Relaxed structures: Ba3SrNb2O9

In Ba3SrNb2O9, one Nb atom in 4 was replaced by Cr or Au. All runs used one cell of 30 atoms, in which the atoms and the lattice relaxed.

Cr substituting for Nb in Ba3SrNb2O9 (P-3m1), 1 in 4, spin-polarized, relaxed in HSE06 (VASP):
30
Lattice="5.8877 0 0 -2.9438 5.0989 0 0 0 15.3018" pbc="T T T"
Ba 0 0 0.027
O 2.944 0.004 0.052
O 1.476 2.547 0.052
O 4.412 2.547 0.052
Nb 2.944 1.7 1.328
O 1.559 0.9 2.33
O 4.329 0.9 2.33
O 2.944 3.299 2.33
Ba 0 3.399 2.261
Sr 0 0 3.876
O 0 1.902 5.421
O -1.297 4.148 5.421
O 1.297 4.148 5.421
Ba 2.944 1.7 5.467
Cr 0 3.399 6.276
O -1.47 2.551 7.566
O 1.47 2.551 7.566
O 0 5.096 7.566
Ba 0 0 7.662
Nb 2.944 1.7 8.852
Ba 0 3.399 9.679
O 1.558 0.899 9.85
O 4.33 0.899 9.85
O 2.944 3.3 9.85
Sr 0 0 11.446
Ba 2.944 1.7 13.096
O 0 1.788 13.085
O -1.395 4.205 13.085
O 1.395 4.205 13.085
Nb 0 3.399 14.038

Cr substituting for Nb in Ba3SrNb2O9 (P-3m1), 1 in 4, spin-polarized, relaxed in PBEsol (VASP):
30
Lattice="5.8503 0 0 -2.9252 5.0665 0 0 0 15.2728" pbc="T T T"
Ba 0 0 0.042
O 2.925 0.002 0.057
O 1.465 2.532 0.057
O 4.386 2.532 0.057
Nb 2.925 1.689 1.331
O 1.533 0.885 2.333
O 4.317 0.885 2.333
O 2.925 3.296 2.333
Ba 0 3.378 2.286
Sr 0 0 3.894
Ba 2.925 1.689 5.416
O 0 1.869 5.397
O -1.307 4.132 5.397
O 1.307 4.132 5.397
Cr 0 3.378 6.279
O -1.442 2.545 7.544
O 1.442 2.545 7.544
O 0 5.043 7.544
Ba 0 0 7.626
Nb 2.925 1.689 8.818
Ba 0 3.378 9.67
O 1.532 0.885 9.818
O 4.318 0.885 9.818
O 2.925 3.297 9.818
Sr 0 0 11.426
Ba 2.925 1.689 13.097
O 0 1.756 13.063
O -1.404 4.188 13.063
O 1.404 4.188 13.063
Nb 0 3.378 14.023

Cr substituting for Nb in Ba3SrNb2O9 (P-3m1), 1 in 4, spin-polarized, relaxed in r2SCAN (VASP):
30
Lattice="5.9115 0 0 -2.9558 5.1195 0 0 0 15.1938" pbc="T T T"
Ba 0 0 0.036
O 2.956 0.003 0.052
O 1.481 2.558 0.052
O 4.431 2.558 0.052
Nb 2.956 1.707 1.314
O 1.567 0.905 2.338
O 4.344 0.905 2.338
O 2.956 3.31 2.338
Ba 0 3.413 2.329
Sr 0 0 3.866
Ba 2.956 1.707 5.335
O 0 1.9 5.36
O -1.31 4.169 5.36
O 1.31 4.169 5.36
Cr 0 3.413 6.267
O -1.463 2.568 7.51
O 1.463 2.568 7.51
O 0 5.102 7.51
Ba 0 0 7.585
Nb 2.956 1.707 8.778
Ba 0 3.413 9.681
O 1.567 0.905 9.794
O 4.345 0.905 9.794
O 2.956 3.311 9.794
Sr 0 0 11.368
Ba 2.956 1.707 12.939
O 0 1.796 12.971
O -1.401 4.222 12.971
O 1.401 4.222 12.971
Nb 0 3.413 13.946

Au substituting for Nb in Ba3SrNb2O9 (P-3m1), 1 in 4, relaxed in HSE06 (VASP):
30
Lattice="5.9267 0 0 -2.9634 5.1327 0 0 0 15.176" pbc="T T T"
Ba 0 0 0.037
O 2.963 0.006 0.021
O 1.487 2.563 0.021
O 4.439 2.563 0.021
Nb 2.963 1.711 1.302
O 1.578 0.911 2.293
O 4.348 0.911 2.293
O 2.963 3.31 2.293
Ba 0 3.422 2.396
Sr 0 0 3.828
Ba 2.963 1.711 5.259
O 0 1.845 5.266
O -1.366 4.21 5.266
O 1.366 4.21 5.266
Au 0 3.422 6.399
Ba 0 0 7.502
O 2.963 0.003 7.551
O 1.485 2.565 7.551
O 4.442 2.565 7.551
Nb 2.963 1.711 8.833
O 1.582 0.913 9.807
O 4.345 0.913 9.807
O 2.963 3.306 9.807
Ba 0 3.422 9.796
Sr 0 0 11.389
O 0 1.823 12.935
O -1.384 4.221 12.935
O 1.384 4.221 12.935
Ba 2.963 1.711 12.99
Nb 0 3.422 13.936

Au substituting for Nb in Ba3SrNb2O9 (P-3m1), 1 in 4, relaxed in PBEsol (VASP):
30
Lattice="5.9029 0 0 -2.9514 5.112 0 0 0 15.1174" pbc="T T T"
Ba 0 0 0.041
O 2.951 0.008 0.025
O 1.482 2.552 0.025
O 4.421 2.552 0.025
Nb 2.951 1.704 1.295
O 1.558 0.9 2.293
O 4.345 0.9 2.293
O 2.951 3.313 2.293
Ba 0 3.408 2.411
Sr 0 0 3.82
Ba 2.951 1.704 5.213
O 0 1.824 5.235
O -1.372 4.2 5.235
O 1.372 4.2 5.235
Au 0 3.408 6.372
Ba 0 0 7.473
O 2.951 0.007 7.521
O 1.482 2.553 7.521
O 4.421 2.553 7.521
Nb 2.951 1.704 8.781
O 1.563 0.903 9.77
O 4.339 0.903 9.77
O 2.951 3.307 9.77
Ba 0 3.408 9.767
Sr 0 0 11.342
Ba 2.951 1.704 12.938
O 0 1.8 12.885
O -1.393 4.212 12.885
O 1.393 4.212 12.885
Nb 0 3.408 13.892

Au substituting for Nb in Ba3SrNb2O9 (P-3m1), 1 in 4, relaxed in r2SCAN (VASP):
30
Lattice="5.9576 0 0 -2.9788 5.1594 0 0 0 15.1015" pbc="T T T"
Ba 0 0 0.032
O 2.979 0.008 0.013
O 1.496 2.576 0.013
O 4.461 2.576 0.013
Nb 2.979 1.72 1.284
O 1.588 0.917 2.294
O 4.37 0.917 2.294
O 2.979 3.326 2.294
Ba 0 3.44 2.447
Sr 0 0 3.806
Ba 2.979 1.72 5.187
O 0 1.851 5.223
O -1.376 4.234 5.223
O 1.376 4.234 5.223
Au 0 3.44 6.369
Ba 0 0 7.472
O 2.979 0.007 7.522
O 1.496 2.576 7.522
O 4.462 2.576 7.522
Nb 2.979 1.72 8.787
O 1.593 0.92 9.785
O 4.364 0.92 9.785
O 2.979 3.32 9.785
Ba 0 3.44 9.823
Sr 0 0 11.332
O 0 1.836 12.847
O -1.389 4.241 12.847
O 1.389 4.241 12.847
Ba 2.979 1.72 12.858
Nb 0 3.44 13.871
